Relaxed structures: Sr2Pd

Films of Sr2Pd with (100) faces were cut to different thicknesses. Each has the bulk's composition, and bare surfaces. The in-plane lattice was held at the bulk's, and all atoms relaxed.

Sr2Pd (I4/mcm), relaxed in PBEsol:
{"group": "I4/mcm", "cell": {"a": 7.428, "c": 6.947}, "sites": [["Pd", "4a", 0, 0, 0.25], ["Sr", "8h", 0.1876, 0.3124, 0.5]]}

Sr2Pd (I4/mcm), relaxed in r2SCAN+D3(BJ)-ATM:
{"group": "I4/mcm", "cell": {"a": 7.472, "c": 7.094}, "sites": [["Pd", "4a", 0, 0, 0.25], ["Sr", "8h", 0.1911, 0.3089, 0.5]]}

The (100) surface of Sr2Pd (I4/mcm), 3.7 Å film, relaxed in r2SCAN:
6
Lattice="7.5135 0 0 0 7.1528 0 0 0 15.7876" pbc="T T F"
Sr 5.631 0 6.65
Sr 1.883 3.576 6.65
Pd 3.757 1.788 7.894
Pd 3.757 5.365 7.894
Sr 1.883 0 9.138
Sr 5.631 3.576 9.138

The (100) surface of Sr2Pd (I4/mcm), 3.7 Å film, relaxed in PBEsol:
6
Lattice="7.4281 0 0 0 6.947 0 0 0 15.7876" pbc="T T F"
Sr 5.599 0 6.637
Sr 1.829 3.474 6.637
Pd 3.714 1.737 7.894
Pd 3.714 5.21 7.894
Sr 1.829 0 9.151
Sr 5.599 3.474 9.151

The (100) surface of Sr2Pd (I4/mcm), 3.7 Å film, relaxed in r2SCAN+D3(BJ)-ATM:
6
Lattice="7.4721 0 0 0 7.0942 0 0 0 15.7876" pbc="T T F"
Sr 5.612 0 6.635
Sr 1.86 3.547 6.635
Pd 3.736 1.774 7.894
Pd 3.736 5.321 7.894
Sr 1.86 0 9.152
Sr 5.612 3.547 9.152

The (100) surface of Sr2Pd (I4/mcm), 7.4 Å film, relaxed in r2SCAN:
12
Lattice="7.5135 0 0 0 7.1528 0 0 0 19.5017" pbc="T T F"
Sr 5.05 0 6.561
Sr 2.463 3.576 6.561
Pd 3.757 1.788 8.527
Pd 3.757 5.365 8.527
Sr 1.319 0 8.79
Sr 6.195 3.576 8.79
Sr 5.075 0 10.711
Sr 2.438 3.576 10.711
Pd 0 1.788 10.975
Pd 0 5.365 10.975
Sr 1.293 0 12.94
Sr 6.22 3.576 12.94

The (100) surface of Sr2Pd (I4/mcm), 7.4 Å film, relaxed in PBEsol:
12
Lattice="7.4281 0 0 0 6.947 0 0 0 19.5017" pbc="T T F"
Sr 5.022 0 6.581
Sr 2.406 3.474 6.581
Pd 3.714 1.737 8.521
Pd 3.714 5.21 8.521
Sr 1.283 0 8.799
Sr 6.145 3.474 8.799
Sr 4.997 0 10.702
Sr 2.431 3.474 10.702
Pd 0 1.737 10.981
Pd 0 5.21 10.981
Sr 1.308 0 12.921
Sr 6.12 3.474 12.921

The (100) surface of Sr2Pd (I4/mcm), 7.4 Å film, relaxed in r2SCAN+D3(BJ)-ATM:
12
Lattice="7.4721 0 0 0 7.0942 0 0 0 19.5017" pbc="T T F"
Sr 5.04 0 6.556
Sr 2.433 3.547 6.556
Pd 3.736 1.774 8.526
Pd 3.736 5.321 8.526
Sr 1.302 0 8.787
Sr 6.171 3.547 8.787
Sr 5.038 0 10.714
Sr 2.434 3.547 10.714
Pd 0 1.774 10.976
Pd 0 5.321 10.976
Sr 1.303 0 12.945
Sr 6.169 3.547 12.945

The (100) surface of Sr2Pd (I4/mcm), 11.1 Å film, relaxed in r2SCAN:
18
Lattice="7.5135 0 0 0 7.1528 0 0 0 23.2157" pbc="T T F"
Sr 5.013 0 6.592
Sr 2.501 3.576 6.592
Pd 3.757 1.788 8.618
Pd 3.757 5.365 8.618
Sr 1.306 0 8.852
Sr 6.208 3.576 8.852
Sr 5.307 0 10.557
Sr 2.206 3.576 10.557
Pd 0 1.788 11.608
Pd 0 5.365 11.608
Sr 2.206 0 12.659
Sr 5.307 3.576 12.659
Sr 6.208 0 14.363
Sr 1.306 3.576 14.363
Pd 3.757 1.788 14.597
Pd 3.757 5.365 14.597
Sr 2.501 0 16.623
Sr 5.013 3.576 16.623

The (100) surface of Sr2Pd (I4/mcm), 11.1 Å film, relaxed in PBEsol:
18
Lattice="7.4281 0 0 0 6.947 0 0 0 23.2157" pbc="T T F"
Sr 4.988 0 6.619
Sr 2.44 3.474 6.619
Pd 3.714 1.737 8.61
Pd 3.714 5.21 8.61
Sr 1.263 0 8.907
Sr 6.165 3.474 8.907
Sr 5.218 0 10.562
Sr 2.21 3.474 10.562
Pd 0 1.737 11.608
Pd 0 5.21 11.608
Sr 2.21 0 12.654
Sr 5.218 3.474 12.654
Sr 6.165 0 14.309
Sr 1.263 3.474 14.309
Pd 3.714 1.737 14.606
Pd 3.714 5.21 14.606
Sr 2.44 0 16.597
Sr 4.988 3.474 16.597

The (100) surface of Sr2Pd (I4/mcm), 11.1 Å film, relaxed in r2SCAN+D3(BJ)-ATM:
18
Lattice="7.4721 0 0 0 7.0942 0 0 0 23.2157" pbc="T T F"
Sr 5.001 0 6.607
Sr 2.471 3.547 6.607
Pd 3.736 1.774 8.64
Pd 3.736 5.321 8.64
Sr 1.284 0 8.864
Sr 6.188 3.547 8.864
Sr 5.27 0 10.575
Sr 2.202 3.547 10.575
Pd 0 1.774 11.608
Pd 0 5.321 11.608
Sr 2.202 0 12.641
Sr 5.27 3.547 12.641
Sr 6.188 0 14.351
Sr 1.284 3.547 14.351
Pd 3.736 1.774 14.576
Pd 3.736 5.321 14.576
Sr 2.471 0 16.609
Sr 5.001 3.547 16.609

The (100) surface of Sr2Pd (I4/mcm), 14.9 Å film, relaxed in r2SCAN:
24
Lattice="7.5135 0 0 0 7.1528 0 0 0 26.9298" pbc="T T F"
Sr 5.048 0 6.448
Sr 2.465 3.576 6.448
Pd 3.757 1.788 8.444
Pd 3.757 5.365 8.444
Sr 1.356 0 8.854
Sr 6.158 3.576 8.854
Sr 5.343 0 10.375
Sr 2.17 3.576 10.375
Pd 0 1.788 11.717
Pd 0 5.365 11.717
Sr 2.306 0 12.799
Sr 5.208 3.576 12.799
Sr 6.062 0 14.131
Sr 1.451 3.576 14.131
Pd 3.757 1.788 15.213
Pd 3.757 5.365 15.213
Sr 1.586 0 16.555
Sr 5.927 3.576 16.555
Sr 5.112 0 18.076
Sr 2.401 3.576 18.076
Pd 0 1.788 18.486
Pd 0 5.365 18.486
Sr 1.292 0 20.482
Sr 6.222 3.576 20.482

The (100) surface of Sr2Pd (I4/mcm), 14.9 Å film, relaxed in PBEsol:
24
Lattice="7.4281 0 0 0 6.947 0 0 0 26.9298" pbc="T T F"
Sr 5.033 0 6.51
Sr 2.395 3.474 6.51
Pd 3.714 1.737 8.462
Pd 3.714 5.21 8.462
Sr 1.304 0 8.951
Sr 6.124 3.474 8.951
Sr 5.226 0 10.416
Sr 2.202 3.474 10.416
Pd 0 1.737 11.704
Pd 0 5.21 11.704
Sr 2.307 0 12.833
Sr 5.121 3.474 12.833
Sr 6.021 0 14.097
Sr 1.407 3.474 14.097
Pd 3.714 1.737 15.226
Pd 3.714 5.21 15.226
Sr 1.512 0 16.514
Sr 5.917 3.474 16.514
Sr 5.018 0 17.979
Sr 2.41 3.474 17.979
Pd 0 1.737 18.468
Pd 0 5.21 18.468
Sr 1.319 0 20.42
Sr 6.109 3.474 20.42

The (100) surface of Sr2Pd (I4/mcm), 14.9 Å film, relaxed in r2SCAN+D3(BJ)-ATM:
24
Lattice="7.4721 0 0 0 7.0942 0 0 0 26.9298" pbc="T T F"
Sr 5.043 0 6.473
Sr 2.429 3.547 6.473
Pd 3.736 1.774 8.47
Pd 3.736 5.321 8.47
Sr 1.334 0 8.886
Sr 6.139 3.547 8.886
Sr 5.303 0 10.4
Sr 2.17 3.547 10.4
Pd 0 1.774 11.724
Pd 0 5.321 11.724
Sr 2.303 0 12.803
Sr 5.169 3.547 12.803
Sr 6.039 0 14.127
Sr 1.433 3.547 14.127
Pd 3.736 1.774 15.205
Pd 3.736 5.321 15.205
Sr 1.566 0 16.53
Sr 5.906 3.547 16.53
Sr 5.07 0 18.044
Sr 2.402 3.547 18.044
Pd 0 1.774 18.46
Pd 0 5.321 18.46
Sr 1.307 0 20.457
Sr 6.165 3.547 20.457
